Ta3GaB3 (Imm2)

This crystal was built from Ta3B4 (Immm) by replacing 25% of the B by Ga in an ordered pattern.

Our DFT code relaxed the cell in r2SCAN, with our DFT code's soft PAW datasets, plane waves to 500 eV, Gaussian smearing of 0.1 eV. A copy was also relaxed with PBEsol (our DFT code), the machine-learned potential PET-OMAD-S and GAM (VASP).

Computing times, on virtual CPUs of a shared AMD EPYC server
Method | k-points | One run
r2SCAN (our DFT code) | 12×12×12 | 2.6 min on 1 CPU
PBEsol (our DFT code) | 12×12×12 | 83 s on 1 CPU
GAM (VASP) | 12×12×12 | not given
PET-OMAD-S | n/a | under 1 s on 1 CPU
One run is the wall time to compute the 7-atom cell from scratch, at fixed geometry with those k-points, plus any analysis of its bands, orbitals and charges, which differs between methods.

GAM is a nonseparable gradient functional of the Minnesota family, made for molecules, including those with transition metals. The density of states is a broadened average over interpolated bands, and can be 20% or more from the value at the Fermi level itself.

The crystal is orthorhombic (Imm2). Its primitive cell in extended XYZ format, in Å:
7
Lattice="-3.098 0 0 0 3.2508 0 1.549 -1.6254 -8.5058" pbc="T T T"
Ga -1.549 1.625 -1.166
B 0 0 -7.074
B 0 1.625 -2.953
B -1.549 0 -6.107
Ta -1.549 1.625 -7.94
Ta 0 1.625 -5.344
Ta -1.549 0 -3.441

Property | Method and value
Formation energy (eV/atom) | r2SCAN gives −0.474, PBEsol gives −0.478, PET-OMAD-S gives −0.503, GAM gives −0.585
Volume per atom (Å³) | r2SCAN gives 12.24, PBEsol gives 12.04, PET-OMAD-S gives 11.88, GAM gives 11.59
Bulk modulus (GPa) | PBEsol gives 191, PET-OMAD-S gives 194
Density of states within 0.4 eV of E_F (states/eV per atom) | r2SCAN gives 0.34, PBEsol gives 0.37, GAM gives 0.35
Shear modulus (GPa) | PBEsol gives 105, PET-OMAD-S gives 106
Debye temperature from elasticity (K) | PBEsol gives 416, PET-OMAD-S gives 416

It has no band gap in r2SCAN, and the states at the Fermi level are mainly Ta d.

At 0 K, r2SCAN finds no imaginary vibration at the zone centre.